Relaxed structures: CsRbBr2F2

Films of CsRbBr2F2 with (100) faces were cut to different thicknesses. Each has the bulk's composition, and bare surfaces. The in-plane lattice was held at the bulk's, and all atoms relaxed.

CsRbBr2F2 (I4mm), relaxed in r2SCAN+D3(BJ):
{"group": "I4mm", "cell": {"a": 4.141, "c": 19.825}, "sites": [["Br", "2a", 0, 0, 0.2687], ["Br", "2a", 0, 0, 0.3888], ["Cs", "2a", 0, 0, 0.0017], ["F", "2a", 0, 0, 0.1498], ["F", "2a", 0, 0, 0.5227], ["Rb", "2a", 0, 0, 0.6596]]}

The (100) surface of CsRbBr2F2 (I4mm), 4.2 Å film, relaxed in HSE06:
12
Lattice="4.2227 0 0 0 20.1079 0 0 0 15.0827" pbc="T T F"
Cs 2.111 9.785 6.093
F 2.111 7.097 6.838
Rb 2.111 17.146 6.769
Br 2.111 4.529 6.909
Br 2.111 2.191 7.058
F 2.111 19.75 7.305
F 0 9.696 7.778
Br 0 12.245 8.025
Br 0 14.583 8.173
F 0 17.151 8.244
Rb 0 7.092 8.314
Cs 0 19.839 8.99

The (100) surface of CsRbBr2F2 (I4mm), 4.2 Å film, relaxed in PBEsol:
12
Lattice="4.1655 0 0 0 19.512 0 0 0 15.0827" pbc="T T F"
Cs 2.083 9.593 6.158
F 2.083 6.92 6.784
Rb 2.083 16.543 6.805
Br 2.083 4.449 6.879
Br 2.083 2.064 7.031
F 2.083 19.136 7.231
F 0 9.381 7.852
Br 0 11.82 8.052
Br 0 14.205 8.204
Rb 0 6.787 8.278
F 0 16.676 8.299
Cs 0 19.349 8.925

The (100) surface of CsRbBr2F2 (I4mm), 4.2 Å film, relaxed in r2SCAN:
12
Lattice="4.1794 0 0 0 19.8938 0 0 0 15.0827" pbc="T T F"
Cs 2.09 9.728 6.089
F 2.09 7.044 6.803
Rb 2.09 16.919 6.766
Br 2.09 4.512 6.909
Br 2.09 2.132 7.059
F 2.09 19.519 7.263
F 0 9.572 7.82
Br 0 12.078 8.023
Br 0 14.458 8.174
Rb 0 6.972 8.316
F 0 16.991 8.28
Cs 0 19.675 8.994

The (100) surface of CsRbBr2F2 (I4mm), 4.2 Å film, relaxed in r2SCAN+D3(BJ):
12
Lattice="4.1427 0 0 0 19.8157 0 0 0 15.0827" pbc="T T F"
Cs 2.071 9.689 6.064
F 2.071 7.023 6.797
Rb 2.071 16.855 6.751
Br 2.071 4.494 6.913
Br 2.071 2.117 7.067
F 2.071 19.441 7.269
F 0 9.533 7.814
Br 0 12.025 8.015
Br 0 14.402 8.17
Rb 0 6.947 8.332
F 0 16.931 8.285
Cs 0 19.597 9.019

The (100) surface of CsRbBr2F2 (I4mm), 6.2 Å film, relaxed in HSE06:
18
Lattice="4.2227 0 0 0 20.1079 0 0 0 17.1654" pbc="T T F"
Br 2.111 2.194 6.101
Br 2.111 4.523 6.188
Cs 2.111 9.531 6.567
F 2.111 19.786 6.683
Rb 2.111 17.357 6.763
F 2.111 7.031 6.885
Cs 0 0.56 8.583
Rb 0 6.182 8.583
F 0 9.865 8.583
Br 0 12.278 8.583
Br 0 14.634 8.583
F 0 17.132 8.583
F 2.111 7.031 10.28
Rb 2.111 17.357 10.403
F 2.111 19.786 10.482
Cs 2.111 9.531 10.599
Br 2.111 4.523 10.977
Br 2.111 2.194 11.065

The (100) surface of CsRbBr2F2 (I4mm), 6.2 Å film, relaxed in PBEsol:
18
Lattice="4.1655 0 0 0 19.512 0 0 0 17.1654" pbc="T T F"
Br 2.083 2.068 6.181
Br 2.083 4.439 6.266
Cs 2.083 9.327 6.578
F 2.083 19.17 6.669
Rb 2.083 16.766 6.77
F 2.083 6.861 6.899
Cs 0 0.546 8.583
Rb 0 5.966 8.583
F 0 9.521 8.583
Br 0 11.864 8.583
Br 0 14.27 8.583
F 0 16.688 8.583
F 2.083 6.861 10.266
Rb 2.083 16.766 10.395
F 2.083 19.17 10.497
Cs 2.083 9.327 10.588
Br 2.083 4.439 10.899
Br 2.083 2.068 10.984

The (100) surface of CsRbBr2F2 (I4mm), 6.2 Å film, relaxed in r2SCAN:
18
Lattice="4.1794 0 0 0 19.8938 0 0 0 17.1654" pbc="T T F"
Br 2.09 2.139 6.139
Br 2.09 4.503 6.24
Cs 2.09 9.483 6.557
F 2.09 19.546 6.657
Rb 2.09 17.115 6.763
F 2.09 6.984 6.903
Cs 0 0.52 8.583
Rb 0 6.119 8.583
F 0 9.733 8.583
Br 0 12.123 8.583
Br 0 14.525 8.583
F 0 17.001 8.583
F 2.09 6.984 10.262
Rb 2.09 17.115 10.403
F 2.09 19.546 10.509
Cs 2.09 9.483 10.608
Br 2.09 4.503 10.926
Br 2.09 2.139 11.027

The (100) surface of CsRbBr2F2 (I4mm), 6.2 Å film, relaxed in r2SCAN+D3(BJ):
18
Lattice="4.1427 0 0 0 19.8157 0 0 0 17.1654" pbc="T T F"
Br 2.071 2.127 6.14
Br 2.071 4.49 6.244
Cs 2.071 9.459 6.546
F 2.071 19.461 6.645
Rb 2.071 17.035 6.754
F 2.071 6.966 6.898
Cs 0 0.512 8.583
Rb 0 6.098 8.583
F 0 9.688 8.583
Br 0 12.071 8.583
Br 0 14.472 8.583
F 0 16.941 8.583
F 2.071 6.966 10.268
Rb 2.071 17.035 10.412
F 2.071 19.461 10.52
Cs 2.071 9.459 10.62
Br 2.071 4.49 10.921
Br 2.071 2.127 11.025

The (100) surface of CsRbBr2F2 (I4mm), 8.3 Å film, relaxed in HSE06:
24
Lattice="4.2227 0 0 0 20.1079 0 0 0 19.2481" pbc="T T F"
Cs 2.111 9.558 6.24
Br 2.111 2.206 6.565
Br 2.111 4.539 6.612
Rb 2.111 17.267 6.703
F 2.111 7.052 7.014
F 2.111 19.756 6.972
Br 0 12.28 7.979
F 0 9.764 8.063
Br 0 14.629 8.101
F 0 17.082 8.361
Rb 0 6.696 8.617
Cs 0 0.169 8.768
Cs 2.111 10.223 10.481
Rb 2.111 16.75 10.631
F 2.111 7.028 10.887
Br 2.111 4.575 11.147
F 2.111 19.818 11.185
Br 2.111 2.226 11.269
F 0 17.106 12.234
F 0 9.702 12.276
Rb 0 7.214 12.546
Br 0 14.593 12.636
Br 0 12.26 12.683
Cs 0 19.611 13.008

The (100) surface of CsRbBr2F2 (I4mm), 8.3 Å film, relaxed in PBEsol:
24
Lattice="4.1655 0 0 0 19.512 0 0 0 19.2481" pbc="T T F"
Cs 2.083 9.383 6.299
Br 2.083 2.073 6.615
Br 2.083 4.45 6.656
Rb 2.083 16.671 6.747
F 2.083 19.15 6.928
F 2.083 6.897 7.006
F 0 9.439 8.142
Br 0 11.846 8.068
Br 0 14.245 8.179
F 0 16.64 8.42
Rb 0 6.438 8.594
Cs 0 0.18 8.742
Cs 2.083 9.936 10.506
Rb 2.083 16.194 10.654
F 2.083 6.885 10.828
Br 2.083 4.489 11.069
F 2.083 19.195 11.106
Br 2.083 2.09 11.181
F 0 16.653 12.242
F 0 9.394 12.32
Rb 0 6.915 12.501
Br 0 11.829 12.633
Br 0 14.206 12.592
Cs 0 19.139 12.949

The (100) surface of CsRbBr2F2 (I4mm), 8.3 Å film, relaxed in r2SCAN:
24
Lattice="4.1794 0 0 0 19.8938 0 0 0 19.2481" pbc="T T F"
Cs 2.09 9.506 6.215
Br 2.09 2.143 6.665
Br 2.09 4.515 6.705
Rb 2.09 17.038 6.717
F 2.09 7.026 7.045
F 2.09 19.53 6.976
Br 0 12.112 8.004
F 0 9.635 8.081
Br 0 14.504 8.14
F 0 16.949 8.411
Rb 0 6.619 8.655
Cs 0 0.132 8.827
Cs 2.09 10.079 10.421
Rb 2.09 16.566 10.593
F 2.09 7.002 10.837
Br 2.09 4.557 11.108
Br 2.09 2.165 11.244
F 2.09 19.582 11.167
F 0 16.973 12.203
F 0 9.583 12.272
Rb 0 7.092 12.531
Br 0 14.462 12.543
Br 0 12.09 12.583
Cs 0 19.453 13.034

The (100) surface of CsRbBr2F2 (I4mm), 8.3 Å film, relaxed in r2SCAN+D3(BJ):
24
Lattice="4.1427 0 0 0 19.8157 0 0 0 19.2481" pbc="T T F"
Cs 2.071 9.478 6.202
Br 2.071 2.134 6.679
Br 2.071 4.504 6.719
Rb 2.071 16.958 6.721
F 2.071 7.007 7.032
F 2.071 19.444 6.968
Br 0 12.059 8.023
F 0 9.592 8.084
Br 0 14.447 8.168
F 0 16.89 8.43
Rb 0 6.6 8.657
Cs 0 0.125 8.835
Cs 2.071 10.033 10.413
Rb 2.071 16.508 10.591
F 2.071 6.982 10.818
Br 2.071 4.539 11.08
Br 2.071 2.151 11.225
F 2.071 19.5 11.164
F 0 16.914 12.216
F 0 9.537 12.28
Rb 0 7.051 12.527
Br 0 14.411 12.529
Br 0 12.042 12.569
Cs 0 19.385 13.046

The (100) surface of CsRbBr2F2 (I4mm), 10.4 Å film, relaxed in HSE06:
30
Lattice="4.2227 0 0 0 20.1079 0 0 0 21.3308" pbc="T T F"
Br 2.111 3.907 3.162
Br 2.111 5.193 5.179
Cs 0 1.847 5.586
F 2.111 0.285 6.247
Cs 2.111 9.162 6.641
F 2.111 6.361 6.993
Rb 2.111 18.456 7.95
Br 0 12.06 8.221
Br 0 14.438 8.341
F 0 8.967 8.444
F 0 16.634 8.641
Rb 0 6.14 8.825
Br 2.111 0.95 10.665
Br 2.111 3.345 10.665
F 2.111 6.608 10.665
Cs 2.111 9.471 10.665
Rb 2.111 16.134 10.665
F 2.111 18.873 10.665
Rb 0 6.14 12.505
F 0 16.634 12.69
F 0 8.967 12.887
Br 0 14.438 12.99
Br 0 12.06 13.11
Rb 2.111 18.456 13.381
F 2.111 6.361 14.338
Cs 2.111 9.162 14.69
F 2.111 0.285 15.083
Cs 0 1.847 15.745
Br 2.111 5.193 16.152
Br 2.111 3.907 18.169

The (100) surface of CsRbBr2F2 (I4mm), 10.4 Å film, relaxed in PBEsol:
30
Lattice="4.1655 0 0 0 19.512 0 0 0 21.3308" pbc="T T F"
Br 2.083 3.811 3.172
Br 2.083 5.065 5.234
Cs 0 1.83 5.529
F 2.083 0.298 6.251
Cs 2.083 8.951 6.684
F 2.083 6.185 7.063
Rb 2.083 17.94 7.988
Br 0 11.522 8.358
Br 0 13.937 8.425
F 0 8.711 8.483
F 0 16.138 8.679
Rb 0 5.897 8.853
Br 2.083 0.998 10.665
Br 2.083 3.425 10.665
F 2.083 6.371 10.665
Cs 2.083 9.216 10.665
Rb 2.083 15.598 10.665
F 2.083 18.325 10.665
Rb 0 5.897 12.478
F 0 16.138 12.652
F 0 8.711 12.848
Br 0 13.937 12.906
Br 0 11.522 12.973
Rb 2.083 17.94 13.343
F 2.083 6.185 14.268
Cs 2.083 8.951 14.647
F 2.083 0.298 15.08
Cs 0 1.83 15.802
Br 2.083 5.065 16.097
Br 2.083 3.811 18.159

The (100) surface of CsRbBr2F2 (I4mm), 10.4 Å film, relaxed in r2SCAN:
30
Lattice="4.1794 0 0 0 19.8938 0 0 0 21.3308" pbc="T T F"
Br 2.09 3.897 3.171
Br 2.09 5.178 5.224
Cs 0 1.9 5.636
F 2.09 0.298 6.287
Cs 2.09 9.101 6.643
F 2.09 6.318 7.061
Rb 2.09 18.252 7.978
Br 0 11.799 8.341
Br 0 14.212 8.421
F 0 8.868 8.473
F 0 16.438 8.691
Rb 0 6.04 8.856
Br 2.09 0.981 10.665
Br 2.09 3.414 10.665
F 2.09 6.5 10.665
Cs 2.09 9.378 10.665
Rb 2.09 15.932 10.665
F 2.09 18.676 10.665
Rb 0 6.04 12.474
F 0 16.438 12.64
F 0 8.868 12.858
Br 0 14.212 12.909
Br 0 11.799 12.99
Rb 2.09 18.252 13.353
F 2.09 6.318 14.27
Cs 2.09 9.101 14.688
F 2.09 0.298 15.044
Cs 0 1.9 15.694
Br 2.09 5.178 16.107
Br 2.09 3.897 18.16

The (100) surface of CsRbBr2F2 (I4mm), 10.4 Å film, relaxed in r2SCAN+D3(BJ):
30
Lattice="4.1427 0 0 0 19.8157 0 0 0 21.3308" pbc="T T F"
Br 2.071 3.814 3.284
Br 2.071 5.168 5.284
Cs 0 1.983 5.894
F 2.071 0.329 6.402
Cs 2.071 9.103 6.631
F 2.071 6.353 7.092
Rb 2.071 18.141 7.988
Br 0 11.712 8.385
Br 0 14.12 8.447
F 0 8.842 8.477
F 0 16.351 8.705
Rb 0 6.019 8.865
Br 2.071 0.959 10.665
Br 2.071 3.395 10.665
F 2.071 6.47 10.665
Cs 2.071 9.336 10.665
Rb 2.071 15.845 10.665
F 2.071 18.587 10.665
Rb 0 6.019 12.466
F 0 16.351 12.626
F 0 8.842 12.854
Br 0 11.712 12.946
Br 0 14.12 12.883
Rb 2.071 18.141 13.343
F 2.071 6.353 14.239
Cs 2.071 9.103 14.7
F 2.071 0.329 14.929
Cs 0 1.983 15.437
Br 2.071 5.168 16.047
Br 2.071 3.814 18.047
